Relaxed structures: SrRuO3

In SrRuO3, every Ru atom was replaced by Zr, Nb or Hf. Each began in the structure of SrRuO3, and the atoms and the lattice relaxed within its symmetry.

SrRuO3 (P4/mmm), spin-polarized, unstable to distortion according to a learned potential, relaxed in PBE (VASP):
{"group": "P4/mmm", "cell": {"a": 3.994, "c": 3.915}, "sites": [["O", "1b", 0, 0, 0.5], ["O", "2f", 0, 0.5, 0], ["Ru", "1a", 0, 0, 0], ["Sr", "1d", 0.5, 0.5, 0.5]]}

SrHfO3 (P4/mmm), held on the lattice of SrRuO3, relaxed in PBE (VASP):
{"group": "P4/mmm", "cell": {"a": 3.994, "c": 3.915}, "sites": [["Hf", "1a", 0, 0, 0], ["O", "1b", 0, 0, 0.5], ["O", "2f", 0, 0.5, 0], ["Sr", "1d", 0.5, 0.5, 0.5]]}
